Ir4GeSi (P-6m2)

Ir4GeSi was modelled from Ni4GeSi (P-6m2; itself made from Ni2Si by substitution) by replacing Ni by Co, then replacing Co by Ir.

PBE: plane-wave DFT (VASP), gave the structure
PET-OMat-S: machine-learned potential, relaxed for itself

Computing times, on virtual CPUs of a shared server
Method | k-points | One run
PBE (VASP) | 11×11×8 | 4 min on 1 CPU
PET-OMat-S | n/a | under 1 s on 1 CPU
One run is the wall time to compute the 6-atom cell from scratch, at fixed geometry with those k-points, plus any analysis of its bands, orbitals and charges, which differs between methods.

A machine-learned potential finds that this structure, once disturbed, distorts and gains at least 145 meV per atom. The density of states is a broadened average over interpolated bands, and can be 20% or more from the value at the Fermi level itself.

Formation energy (eV/atom): PBE gives −0.144, PET-OMat-S gives −0.132
Volume per atom (Å³): PBE gives 14.34, PET-OMat-S gives 14.36
Density of states at E_F (states/eV per atom): PBE gives 0.51

It has no band gap in PBE, and the states at the Fermi level are mainly Ir d.

At 0 K, PET-OMat-S finds it unstable against strain.

Hexagonal, P-6m2 (No. 187), with a = 4.232 Å, c = 5.546 Å
Si 1d (1/3, 2/3, 1/2)
Ir 1c (1/3, 2/3, 0), 1f (2/3, 1/3, 1/2), 2g (0, 0, 0.255)
Ge 1e (2/3, 1/3, 0)